Computed properties of ScNbSb2Br2 (Pm)

This crystal was modelled from ScNbAs2Br2 (Pm; itself made from TiSe2 by substitution) by replacing As by Sb.

The geometry is from PBE+D3(BJ) (VASP, 450 eV cutoff) under symmetry constraints.

Computing times, on virtual CPUs of a shared server
Method | k-points | One run
PBE+D3(BJ) (VASP) | 5×10×6 | 3.5 min on 1 CPU
One run is the wall time to compute the 6-atom cell from scratch, at fixed geometry with those k-points, plus any analysis of its bands, orbitals and charges, which differs between methods.

The density of states is a broadened average over interpolated bands, and can be 20% or more from the value at the Fermi level itself. The formation energy's elemental references include the Br2 molecule.

Property | PBE+D3(BJ)
Formation energy (eV/atom) | −0.672
Volume per atom (Å³) | 25.44
Density of states at E_F (states/eV per atom) | 0.53

It has no band gap in PBE+D3(BJ), and the states at the Fermi level are mainly Nb d and Sc d.

{"space_group": "Pm (No. 6)", "abc_angstrom": [6.369, 3.574, 6.708], "angles": [90, 91.06, 90], "sites": [["Sc", "1a", 0.005, 0, 0.9909], ["Sb", "1b", 0.6894, 0.5, 0.8067], ["Sb", "1a", 0.2991, 0, 0.6646], ["Br", "1a", 0.7607, 0, 0.3217], ["Br", "1b", 0.2505, 0.5, 0.1786], ["Nb", "1b", 0.9954, 0.5, 0.5375]]}